Computed properties of Cd4PbSTe4 (R3m)

This crystal was derived from Cd4HgSTe4 (R3m; itself made from CdTe by substitution) by replacing Hg by Pb.

Structure relaxed by r2SCAN in our DFT code. Also run on that structure: the hybrid HSE06 (our DFT code). Relaxed separately: PBEsol (our DFT code).

Computing times, on virtual CPUs of a shared AMD EPYC server
Method | k-points | One run
r2SCAN (our DFT code) | 6×6×6 | 2.3 min on 1 CPU
PBEsol (our DFT code) | 6×6×6 | 2 min on 1 CPU
TASK (VASP) | 6×6×6 | not given
ωB97X (VASP) | 3×3×3 | not given
HSE06 (our DFT code) | 4×4×4 | 1.9 min on 4 CPUs
One run is the wall time to compute the 10-atom cell from scratch, at fixed geometry with those k-points, plus any analysis of its bands, orbitals and charges, which differs between methods. Semilocal runs correct the energies, forces and stresses of HSE06 (our DFT code) for a coarse k-mesh, and a single run's time leaves them out.

A machine-learned potential finds that this structure, once disturbed, distorts and gains at least 36 meV per atom. Spin-orbit coupling is left out of the properties listed below, though the crystal holds Pb and Te. The formation energy's elemental references include the S8 molecule. The HSE06 k-mesh is coarse, which can put its gap about 0.05 eV off. A review of the runs doubts the band gap from ωB97X (VASP), as the k-mesh, or the interpolation on it, may be too coarse.

data_Cd4PbSTe4
_symmetry_space_group_name_H-M 'R3m'
_symmetry_Int_Tables_number 160
_cell_length_a 4.543
_cell_length_b 4.543
_cell_length_c 58.978
_cell_angle_alpha 90
_cell_angle_beta 90
_cell_angle_gamma 120
loop_
_atom_site_label
_atom_site_fract_x
_atom_site_fract_y
_atom_site_fract_z
S1 0 0 0.8545
Cd1 0 0 0.9944
Cd2 0 0 0.811
Cd3 0 0 0.1972
Cd4 0 0 0.596
Te1 0 0 0.043
Te2 0 0 0.46
Te3 0 0 0.246
Te4 0 0 0.6445
Pb1 0 0 0.4035

Property | Method and value
Band gap (eV) | r2SCAN gives 0.80, HSE06 gives 1.19, PBEsol gives 0.44
Formation energy (eV/atom) | r2SCAN gives −0.515, PBEsol gives −0.334
Volume per atom (Å³) | r2SCAN gives 35.13, PBEsol gives 34.05
Harmonic-mean electron mass (m_e) | r2SCAN gives 0.232, HSE06 gives 0.242, PBEsol gives 0.186

In r2SCAN the gap is direct; the valence edge is mainly Te p. ωB97X typically makes a semiconductor's gap 4.2 eV too wide. The hybrid ωB97X in the program VASP disagrees on the band gap, giving 7.28 eV. TASK in the program VASP disagrees on the band gap, giving 1.55 eV.

At 0 K, PBEsol finds a vibration that is very soft or unstable.